Relaxed structures: BaSrCu2O4

In BaSrCu2O4, every Sr atom was replaced by Ca or Pb. Each began in the structure of BaSrCu2O4, and the atoms and the lattice relaxed within its symmetry.

BaCaCu2O4 (Amm2), held on the lattice of BaSrCu2O4, relaxed in PBE (VASP):
{"group": "Amm2", "cell": {"a": 4.056, "b": 3.857, "c": 16.447}, "sites": [["Ba", "2a", 0, 0, 0.3323], ["Ca", "2b", 0.5, 0, 0.6649], ["Cu", "2a", 0, 0, 0.0629], ["Cu", "2b", 0.5, 0, 0.9392], ["O", "2a", 0, 0, 0.1758], ["O", "2a", 0, 0, 0.9487], ["O", "2b", 0.5, 0, 0.0591], ["O", "2b", 0.5, 0, 0.8171]]}
